Relaxed structures: NbSnS4

A uniaxial stress strained a sheet of NbSnS4 in its plane, at right angles to a shortest lattice vector. Positive strain is tensile. The atoms and the rest of the lattice relaxed, so that the only stress is the imposed one.

A sheet of NbSnS4, unstable to distortion according to a learned potential, relaxed in PBEsol (GPAW):
6
Lattice="6.404 0 0 0 3.4938 0 0 0 15.895" pbc="T T F"
S 1.988 0 6.504
S 5.392 1.747 6.512
Nb 0 0 7.947
Sn 3.202 1.747 7.947
S 4.416 0 9.391
S 1.012 1.747 9.383

A sheet of NbSnS4, unstable to distortion according to a learned potential, relaxed in LDA (VASP):
6
Lattice="6.3887 0 0 0 3.4766 0 0 0 15.895" pbc="T T F"
S 1.988 0 6.504
S 5.373 1.738 6.51
Nb 0 0 7.947
Sn 3.194 1.738 7.947
S 4.401 0 9.391
S 1.016 1.738 9.385

A sheet of NbSnS4, -0.75% uniaxial strain in its plane, at right angles to a shortest lattice vector, relaxed in PBEsol (GPAW):
6
Lattice="6.3563 0 0 0 3.4999 0 0 0 15.895" pbc="T T F"
S 1.977 0 6.498
S 5.353 1.75 6.508
Nb 0 0 7.947
Sn 3.178 1.75 7.947
S 4.379 0 9.397
S 1.004 1.75 9.387

A sheet of NbSnS4, -0.75% uniaxial strain in its plane, at right angles to a shortest lattice vector, relaxed in LDA (VASP):
6
Lattice="6.3409 0 0 0 3.4827 0 0 0 15.895" pbc="T T F"
S 1.977 0 6.498
S 5.334 1.741 6.506
Nb 0 0 7.947
Sn 3.17 1.741 7.947
S 4.363 0 9.397
S 1.007 1.741 9.389

A sheet of NbSnS4, +0.75% uniaxial strain in its plane, at right angles to a shortest lattice vector, relaxed in PBEsol (GPAW):
6
Lattice="6.4524 0 0 0 3.488 0 0 0 15.895" pbc="T T F"
S 1.999 0 6.51
S 5.432 1.744 6.516
Nb 0 0 7.947
Sn 3.226 1.744 7.947
S 4.454 0 9.385
S 1.021 1.744 9.379

A sheet of NbSnS4, +0.75% uniaxial strain in its plane, at right angles to a shortest lattice vector, relaxed in LDA (VASP):
6
Lattice="6.4367 0 0 0 3.4708 0 0 0 15.895" pbc="T T F"
S 1.999 0 6.51
S 5.412 1.735 6.514
Nb 0 0 7.947
Sn 3.218 1.735 7.947
S 4.438 0 9.385
S 1.025 1.735 9.381

A sheet of NbSnS4, +1.5% uniaxial strain in its plane, at right angles to a shortest lattice vector, relaxed in PBEsol (GPAW):
6
Lattice="6.5004 0 0 0 3.4828 0 0 0 15.895" pbc="T T F"
S 2.009 0 6.517
S 5.472 1.741 6.52
Nb 0 0 7.947
Sn 3.25 1.741 7.947
S 4.491 0 9.378
S 1.028 1.741 9.375

A sheet of NbSnS4, +1.5% uniaxial strain in its plane, at right angles to a shortest lattice vector, relaxed in LDA (VASP):
6
Lattice="6.4847 0 0 0 3.4652 0 0 0 15.895" pbc="T T F"
S 2.009 0 6.517
S 5.451 1.733 6.518
Nb 0 0 7.947
Sn 3.242 1.733 7.947
S 4.475 0 9.378
S 1.033 1.733 9.377

A sheet of NbSnS4, +1.5% uniaxial strain in its plane, at right angles to a shortest lattice vector, other dimensions held, relaxed in PBEsol (GPAW):
6
Lattice="6.5004 0 0 0 3.4941 0 0 0 15.895" pbc="T T F"
S 2.009 0 6.519
S 5.473 1.747 6.523
Nb 0 0 7.947
Sn 3.25 1.747 7.947
S 4.491 0 9.376
S 1.027 1.747 9.372

A sheet of NbSnS4, +1.5% uniaxial strain in its plane, at right angles to a shortest lattice vector, other dimensions held, relaxed in LDA (VASP):
6
Lattice="6.4847 0 0 0 3.4767 0 0 0 15.895" pbc="T T F"
S 2.009 0 6.519
S 5.452 1.738 6.521
Nb 0 0 7.947
Sn 3.242 1.738 7.947
S 4.475 0 9.376
S 1.032 1.738 9.374
